Nb2Mo2Se7Te (P3m1)

Nb2Mo2Se7Te was derived from W2Mo2Se7Te (P3m1; itself made from MoSe2 by substitution) by replacing W by Nb.

Structure relaxed by PBE+D3(BJ) in our DFT code.

Computing times, on virtual CPUs of a shared Intel Xeon (Granite Rapids) server
Method | k-points | One run
PBE+D3(BJ) (our DFT code) | 10×10×1 | 1.9 min on 1 CPU
r2SCAN+rVV10 (VASP) | 10×10×1 | not given
One run is the wall time to compute the 12-atom cell from scratch, at fixed geometry with those k-points, plus any analysis of its bands, orbitals and charges, which differs between methods.

The density of states is a broadened average over interpolated bands, and can be 20% or more from the value at the Fermi level itself.

Trigonal, P3m1 (No. 156), with a = 3.378 Å, c = 25.469 Å
Se 1c (2/3, 1/3, 0.5580), 1b (1/3, 2/3, 0.8065), 1c (2/3, 1/3, 0.6912), 1b (1/3, 2/3, 0.9352), 1b (1/3, 2/3, 0.3099), 1c (2/3, 1/3, 0.1949), 1b (1/3, 2/3, 0.4431)
Mo 1c (2/3, 1/3, 0.8709), 1b (1/3, 2/3, 0.1315)
Te 1c (2/3, 1/3, 0.0576)
Nb 1b (1/3, 2/3, 0.6245), 1c (2/3, 1/3, 0.3766)

Formation energy (eV/atom): PBE+D3(BJ) gives −0.700
Volume per atom (Å³): PBE+D3(BJ) gives 20.97
Bulk modulus (GPa): PBE+D3(BJ) gives 53
Density of states within 0.4 eV of E_F (states/eV per atom): PBE+D3(BJ) gives 0.39
Shear modulus (GPa): PBE+D3(BJ) gives 30
Highest phonon at Γ (cm⁻¹): PBE+D3(BJ) gives 336

It has no band gap in PBE+D3(BJ), and the states at the Fermi level are mainly Nb d and Se p. The tight-binding model GFN1-xTB disagrees on the volume per atom, giving 18.53 Å³.

At 0 K, PBE+D3(BJ) finds no imaginary vibration at the zone centre.